Relaxed structures: In2S3

Films of In2S3 with (0001) faces were cut to different thicknesses. Each has the bulk's composition, and bare surfaces. The in-plane lattice was held at the bulk's, and all atoms relaxed.

In2S3 (R-3c), relaxed in LDA (GPAW):
{"group": "R-3c", "cell": {"a": 6.51, "c": 17.416}, "sites": [["In", "12c", 0, 0, 0.1442], ["S", "18e", 0, 0.2969, 0.25]]}

The (0001) surface of In2S3 (R-3c), 5.8 Å film, relaxed in LDA (GPAW):
10
Lattice="6.51 0 0 -3.255 5.6378 0 0 0 18.0402" pbc="T T F"
S 2.063 0.185 7.441
S 5.318 1.694 7.441
S 2.384 3.759 7.441
In 0 3.759 7.453
In 0 0 9.02
In 3.255 1.879 9.02
S 4.447 0.185 10.599
S 1.192 1.694 10.599
In 0 3.759 10.587
S 4.126 3.759 10.599

The (0001) surface of In2S3 (R-3c), 8.7 Å film, relaxed in LDA (GPAW):
15
Lattice="6.51 0 0 -3.255 5.6378 0 0 0 20.9512" pbc="T T F"
S 2.17 0 7.491
S -1.085 1.879 7.491
S 2.17 3.759 7.491
In 0 0 8.712
In 3.255 1.879 8.71
In 0 3.759 8.71
S 4.34 0 10.476
S 1.085 1.879 10.476
S -2.17 3.759 10.476
In 0 0 12.241
In 3.255 1.879 12.241
In 0 3.759 12.24
S 2.17 0 13.46
S -1.085 1.88 13.46
S 2.17 3.759 13.46

The (0001) surface of In2S3 (R-3c), 11.6 Å film, relaxed in LDA (GPAW):
20
Lattice="6.51 0 0 -3.255 5.6378 0 0 0 23.8623" pbc="T T F"
S 2.001 0 7.461
S -1 1.733 7.461
S 2.255 3.905 7.461
In 3.255 1.879 8.452
In 0 3.759 8.452
In 0 0 9.062
S 4.227 0 10.4
S 1.141 1.977 10.4
S -2.114 3.661 10.4
In 3.255 1.879 11.931
In 0 3.759 11.931
S 2.283 0 13.462
S -1.141 1.977 13.462
S 2.114 3.661 13.462
In 0 0 14.801
In 3.255 1.879 15.41
In 0 3.759 15.41
S 4.509 0 16.402
S 1 1.733 16.402
S -2.255 3.905 16.402
